Relaxed structures: Li2AgAl

In Li2AgAl, every Ag atom was replaced by Zn, In or Tl. Each began in the structure of Li2AgAl, and the atoms and the lattice relaxed within its symmetry.

Li2AgAl (Fm-3m), relaxed in PBE (GPAW):
{"group": "Fm-3m", "cell": {"a": 6.288}, "sites": [["Ag", "4a", 0, 0, 0], ["Al", "4b", 0, 0, 0.5], ["Li", "8c", 0.25, 0.25, 0.25]]}

Li2InAl (Fm-3m), held on the lattice of Li2AgAl, relaxed in PBE (GPAW):
{"group": "Fm-3m", "cell": {"a": 6.288}, "sites": [["Al", "4b", 0, 0, 0.5], ["In", "4a", 0, 0, 0], ["Li", "8c", 0.25, 0.25, 0.25]]}
